Relaxed structures: ZnSe

Films of ZnSe were cut with (10-10) or (11-20) faces. Each has the bulk's composition, and bare surfaces. The in-plane lattice was held at the bulk's, and all atoms relaxed.

The (11-20) surface of ZnSe (P63mc), 11.9 Å film, relaxed in PBEsol (GPAW):
24
Lattice="6.5297 0 0 0 6.8833 0 0 0 22.9345" pbc="T T F"
Se 4.084 1.243 6.332
Se 0.819 5.64 6.332
Zn 6.303 0.771 6.995
Zn 3.038 6.113 6.995
Zn 3.329 2.259 8.39
Zn 0.064 4.624 8.39
Se 0.867 2.302 8.497
Se 4.132 4.581 8.497
Se 4.135 1.153 10.44
Se 0.87 5.73 10.44
Zn 0.055 1.154 10.506
Zn 3.32 5.73 10.506
Zn 3.32 2.288 12.428
Zn 0.055 4.595 12.428
Se 0.87 2.288 12.495
Se 4.135 4.595 12.495
Se 4.132 1.139 14.438
Se 0.867 5.744 14.438
Zn 0.064 1.182 14.544
Zn 3.329 5.701 14.544
Zn 3.038 2.671 15.939
Zn 6.303 4.212 15.939
Se 0.819 2.199 16.603
Se 4.084 4.685 16.603
